Relaxed structures: InGaSb2

Superlattices of InGaSb2 and AlGaSb2 were built with (11-20) interfaces. Each has n planes of In and then n of Al, and n was varied. Each stands free: its atoms and lattice relaxed, so the two kinds of layer share one in-plane lattice. The two pure crystals are given unstrained, in the same structure.

AlInGa2Sb4 (Pm), 3 + 3 superlattice, relaxed in PBEsol:
{"group": "Pm", "cell": {"a": 7.238, "b": 13.181, "c": 7.589, "beta": 90.0}, "sites": [["Al", "1b", 0.4984, 0.5, 0.4999], ["Al", "2c", 0.4976, 0.3399, 0.9998], ["Ga", "1a", 0.9958, 0, 0.3326], ["Ga", "1b", 0.9992, 0.5, 0.8318], ["Ga", "2c", 0.9964, 0.1697, 0.8343], ["Ga", "2c", 0.9985, 0.3363, 0.3302], ["In", "1a", 0.4936, 0, 0.0018], ["In", "2c", 0.494, 0.1737, 0.5021], ["Sb", "1a", 0.1059, 0, 0.9973], ["Sb", "1a", 0.6318, 0, 0.3425], ["Sb", "1b", 0.1261, 0.5, 0.5002], ["Sb", "1b", 0.629, 0.5, 0.8271], ["Sb", "2c", 0.1063, 0.1682, 0.4987], ["Sb", "2c", 0.1258, 0.3348, 0.9991], ["Sb", "2c", 0.6306, 0.1761, 0.8447], ["Sb", "2c", 0.6307, 0.3428, 0.3245]]}
